Orthorhombic TiNb5NiPt from first principles

This crystal was derived from TiTa5Pt2 (P-4m2) by replacing 50% of the Pt by Ni in an ordered pattern, then replacing Ta by Nb.

r2SCAN: meta-GGA DFT (our DFT code), gave the structure
HSE06: hybrid DFT (our DFT code), relaxed for itself
PBEsol: plane-wave DFT (our DFT code), relaxed for itself
SevenNet-0: machine-learned potential, relaxed for itself

Computing times, on virtual CPUs of a shared AMD EPYC server
Method | k-points | One run
r2SCAN (our DFT code) | 7×7×7 | 1.7 min on 1 CPU
r2SCAN (VASP) | 7×7×7 | not given
PBEsol (our DFT code) | 7×7×7 | 64 s on 1 CPU
r2SCAN+rVV10 (our DFT code) | 7×7×7 | 2.1 min on 2 CPUs
HSE06 (our DFT code) | 6×6×6 | 2 min on 4 CPUs
SevenNet-0 | n/a | under 1 s on 1 CPU
One run is the wall time to compute the 8-atom cell from scratch, at fixed geometry with those k-points, plus any analysis of its bands, orbitals and charges, which differs between methods.

The properties listed below are for a state with no moment on Ni. HSE06 tends to make a metal's bands too wide and its moments too large, so a GGA is often nearer to measurement. The density of states is a broadened average over interpolated bands, and can be 20% or more from the value at the Fermi level itself.

The crystal is orthorhombic, Pmm2 (No. 25), with a = 5.094 Å, b = 5.114 Å, c = 5.087 Å. Its sites are Ti 1a (0, 0, 0.000); Nb 1a (0, 0, 0.497), 2f (0.247, 1/2, 0.750), 2h (1/2, 0.252, 0.252); Ni 1b (0, 1/2, 0.242); Pt 1c (1/2, 0, 0.758).

At 0 K, SevenNet-0 finds no imaginary vibration in a supercell of 64 atoms.

Property | Method and value
Formation energy (eV/atom) | r2SCAN gives −0.318, HSE06 gives −0.325, PBEsol gives −0.304, SevenNet-0 gives −0.231
Volume per atom (Å³) | r2SCAN gives 16.57, HSE06 gives 16.39, PBEsol gives 16.19, SevenNet-0 gives 17.05
Bulk modulus (GPa) | SevenNet-0 gives 183
Density of states at E_F (states/eV per atom) | r2SCAN gives 0.76, HSE06 gives 0.49, PBEsol gives 0.82

It has no band gap in r2SCAN. It has none in HSE06 either.